BaY2Cr2O7 (C2/m)

The starting structure is that of BaTb2Mn2O7 (C2/m), with Mn replaced by Cr, and Tb replaced by Y.

Method
VASP relaxed the atoms and the lattice in PBE+U, with PBE PAW potentials (O, Cr_pv, Y_sv, Ba_sv_GW), a 520 eV cutoff, Gaussian smearing of 0.05 eV, U = 3.7 eV on Cr d and 4×4×4 k-points along the computed cell's own vectors. r2SCAN was run once at that geometry, with no U, from the same starting spins. Its potential for Cr has the 3p shell in the core. The spins are collinear and spin–orbit coupling is left out, so no moment has an orbital part. An atom's moment is the part within a sphere round it, so the atoms' moments needn't add up to the cell's. In a test, such moments on V to Ni lay typically 0.2 to 0.4 μB from measured ordered moments. In a test, a search of spin orders like the one below ended with antiparallel spins for three in four known antiferromagnets, and with parallel ones for seven in eight ferromagnets.

Computing times, on virtual CPUs of a shared Intel Xeon server
Method | k-points | Work | Runs | Total CPU time
PBE+U (VASP) | 4×4×4 | 1 cell of 24 atoms, relaxed | 6 | 7.5 h
r2SCAN (VASP) | 4×4×4 | 1 cell of 24 atoms, fixed geometry | 1 | 3.7 h
A total includes any relaxation, mostly from another method's geometry, and further runs for band edges, spin states, other properties or references, whose cells and meshes can differ.

The PBE+U formation energy is against the pure elements, each relaxed by the same method but with no U on Cr. It includes the fitted corrections of Wang et al. (2021) that the Materials Project uses: −0.687 eV for each O and −1.999 eV for each Cr. In a test on known compounds, such values lay typically 0.05 eV per atom from measured enthalpies, and over 0.18 in one case of ten. It doesn't show whether the crystal is stable against other compounds.

Results
Net spin moment of the 24-atom cell: PBE+U gives 0.00 μB, r2SCAN gives 0.00 μB
Formation energy: PBE+U gives −3.182 eV/atom
Volume: PBE+U gives 12.77 Å³ per atom

In PBE+U the state given has antiparallel spins that cancel, and a gap at the computed k-points. Its spins started with sizes of 4 μB on Cr. The crystal was first relaxed from a start with parallel spins, and two other patterns of signs were then tried at that geometry. The lower lay 46 meV per atom of Cr below the first state, so it was relaxed in its turn and is the one given. The first had parallel spins, with a net moment of 12.00 μB for this cell. An order that wasn't tried may lie lower. The relaxation kept the symmetry of the atoms and their starting spins. Any distortions of under 0.02 Å were then averaged out.

Structure
The crystal is monoclinic (C2/m). Its 24-atom cell in fractional coordinates:
a, b, c = 10.159, 10.159, 5.576 Å; α, β, γ = 90.06°, 90.06°, 147.82°
O 0.8802 0.1198 0.5
O 0.5993 0.4007 0.5
O 0.4693 0.8878 0.7205
O 0.5307 0.1122 0.2795
O 0.8705 0.1295 0
O 0.1295 0.8705 0
O 0.4007 0.5993 0.5
O 0.1122 0.5307 0.2795
O 0.788 0.788 0.7665
O 0.8878 0.4693 0.7205
O 0.6081 0.3919 0
O 0.3919 0.6081 0
O 0.212 0.212 0.2335
O 0.1198 0.8802 0.5
Cr 0.8587 0.6493 0.7541
Cr 0.3507 0.1413 0.2459
Cr 0.1413 0.3507 0.2459
Cr 0.6493 0.8587 0.7541
Y 0.0936 0.4596 0.7301
Y 0.9064 0.5404 0.2699
Y 0.5404 0.9064 0.2699
Y 0.4596 0.0936 0.7301
Ba 0.258 0.258 0.7471
Ba 0.742 0.742 0.2529

Spin moments in μB, in the same order of atoms:
PBE+U: 0.00 0.00 0.02 0.02 0.00 0.00 0.00 −0.02 0.00 −0.02 0.00 0.00 0.00 0.00 2.88 −2.88 2.88 −2.88 0.00 0.00 0.00 0.00 0.00 0.00
r2SCAN: 0.00 0.00 0.01 0.01 0.00 0.00 0.00 −0.01 0.00 −0.01 0.00 0.00 0.00 0.00 2.78 −2.78 2.78 −2.78 0.00 0.00 0.00 0.00 0.00 0.00